Relaxed structures: AgInZrTe3

In AgInZrTe3, a fraction x of the Te atoms was replaced by Se. Every composition used one cell of 12 atoms with 6 of these sites, and the atoms and the lattice relaxed.

AgInZrTe3 (P21/m), relaxed in r2SCAN:
{"group": "P2_1/m", "cell": {"a": 8.957, "b": 4.188, "c": 10.133, "beta": 108.05}, "sites": [["Ag", "2e", 0.0786, 0.75, 0.0967], ["In", "2e", 0.225, 0.75, 0.7572], ["Te", "2e", 0.0992, 0.75, 0.3747], ["Te", "2e", 0.2627, 0.25, 0.0367], ["Te", "2e", 0.4497, 0.25, 0.6398], ["Zr", "2e", 0.3072, 0.25, 0.3279]]}

Ag2In2Zr2Te5Se (Pm), relaxed in PBEsol:
{"group": "Pm", "cell": {"a": 8.707, "b": 4.034, "c": 9.789, "beta": 107.29}, "sites": [["Ag", "1a", 0.919, 0, 0.8992], ["Ag", "1b", 0.0739, 0.5, 0.1024], ["In", "1a", 0.7905, 0, 0.2528], ["In", "1b", 0.2162, 0.5, 0.7506], ["Se", "1b", 0.1136, 0.5, 0.3762], ["Te", "1a", 0.2628, 0, 0.0309], ["Te", "1a", 0.4436, 0, 0.6428], ["Te", "1a", 0.9084, 0, 0.6167], ["Te", "1b", 0.5519, 0.5, 0.3573], ["Te", "1b", 0.7307, 0.5, 0.9714], ["Zr", "1a", 0.2961, 0, 0.3276], ["Zr", "1b", 0.6933, 0.5, 0.672]]}

Ag2In2Zr2Te3Se3 (Pm), relaxed in PBEsol:
{"group": "Pm", "cell": {"a": 8.736, "b": 3.997, "c": 9.518, "beta": 107.24}, "sites": [["Ag", "1a", 0.9198, 0, 0.898], ["Ag", "1b", 0.0725, 0.5, 0.1043], ["In", "1a", 0.7852, 0, 0.2326], ["In", "1b", 0.2182, 0.5, 0.7694], ["Se", "1a", 0.2439, 0, 0.0395], ["Se", "1b", 0.1167, 0.5, 0.3841], ["Se", "1b", 0.7486, 0.5, 0.9625], ["Te", "1a", 0.4477, 0, 0.6516], ["Te", "1a", 0.9077, 0, 0.6096], ["Te", "1b", 0.5491, 0.5, 0.3484], ["Zr", "1a", 0.295, 0, 0.3245], ["Zr", "1b", 0.6957, 0.5, 0.6755]]}

Ag2In2Zr2TeSe5 (Pm), relaxed in PBEsol:
{"group": "Pm", "cell": {"a": 8.564, "b": 3.907, "c": 9.356, "beta": 107.1}, "sites": [["Ag", "1a", 0.9329, 0, 0.8887], ["Ag", "1b", 0.0828, 0.5, 0.1037], ["In", "1a", 0.7806, 0, 0.2408], ["In", "1b", 0.1962, 0.5, 0.7624], ["Se", "1a", 0.2658, 0, 0.0418], ["Se", "1a", 0.882, 0, 0.6025], ["Se", "1b", 0.1135, 0.5, 0.3841], ["Se", "1b", 0.5417, 0.5, 0.3575], ["Se", "1b", 0.7566, 0.5, 0.9584], ["Te", "1a", 0.4427, 0, 0.6631], ["Zr", "1a", 0.3112, 0, 0.3331], ["Zr", "1b", 0.6939, 0.5, 0.6638]]}

AgInZrSe3 (P21/m), relaxed in PBEsol:
{"group": "P2_1/m", "cell": {"a": 8.405, "b": 3.858, "c": 9.327, "beta": 107.48}, "sites": [["Ag", "2e", 0.0745, 0.75, 0.1089], ["In", "2e", 0.2176, 0.75, 0.7615], ["Se", "2e", 0.1128, 0.75, 0.3918], ["Se", "2e", 0.2611, 0.25, 0.0442], ["Se", "2e", 0.4535, 0.25, 0.6473], ["Zr", "2e", 0.3151, 0.25, 0.3396]]}
